Tetragonal Co5Pt2PdNi2 from first principles

Co5Pt2PdNi2 was derived from Fe5Pt2PdNi2 (P4/mmm; itself made from FePt by substitution) by replacing Fe by Co.

How was it computed?
We optimised the atoms and lattice with plane-wave PBEsol in VASP, keeping the symmetry. We then ran r2SCAN (VASP) on the result. For comparison we relaxed it with the machine-learned potential MACE-MPA-0.

Computing times, on virtual CPUs of a shared Intel Xeon server
Method | k-points | One run
PBEsol (VASP) | 12×12×2 | not given
r2SCAN (VASP) | 12×12×2 | not given
MS-B86bl (VASP) | 12×12×2 | not given
MACE-MPA-0 | n/a | under 1 s on 1 CPU
PBEsol+DMFT (w2dynamics) | 16×16×2 | 19 min on 16 CPUs
One run is the wall time to compute the 10-atom cell from scratch, at fixed geometry with those k-points, plus any analysis of its bands, orbitals and charges, which differs between methods. DMFT's k-points and times are for primitive cells, which can have fewer atoms, and one run covers its bands and all the iterations of its loop.

The spins were started parallel, and another order may lie lower.

Where are the atoms?
The crystal is tetragonal (P4/mmm). Its primitive cell in JSON:
{"lattice_angstrom": [[0.0, 0.0, 2.5954], [-2.5954, 0.0, 0.0], [0.0, -17.7056, 0.0]], "species": ["Co", "Co", "Co", "Co", "Co", "Ni", "Ni", "Pd", "Pt", "Pt"], "fractional": [[0.0, 0.0, 0.6051], [0.0, 0.0, 0.7888], [0.0, 0.0, 0.0], [0.0, 0.0, 0.2112], [0.0, 0.0, 0.3949], [0.5, 0.5, 0.6963], [0.5, 0.5, 0.3037], [0.5, 0.5, 0.5], [0.5, 0.5, 0.8942], [0.5, 0.5, 0.1058]]}

What does the calculation predict?
Formation energy (eV/atom): PBEsol gives 0.032, MACE-MPA-0 gives 0.015
Spin moment per atom (μB): PBEsol gives 1.11, r2SCAN gives 1.24
Volume per atom (Å³): PBEsol gives 11.93, MACE-MPA-0 gives 12.59
Bulk modulus (GPa): MACE-MPA-0 gives 210

It has no band gap in PBEsol, and the states at the Fermi level are mainly Co d. Dynamical mean-field theory (PBEsol+DMFT in w2dynamics; U = 7.3 eV and J = 0.88 eV on Co d; U = 8.5 eV and J = 0.93 eV on Ni d; U = 5.1 eV and J = 0.7 eV on Pd d) describes the paramagnet at 600 K. Such results depend on U and J. The paramagnet is a metal whose quasiparticles are damped, so its mass enhancement is rough. It has a mass enhancement of 3.8 and unscreened d moments of up to 1.6 μB.

What is known of its stability?
At 0 K, MACE-MPA-0 finds no imaginary vibration at the zone centre. In PBEsol it is unstable against its elements.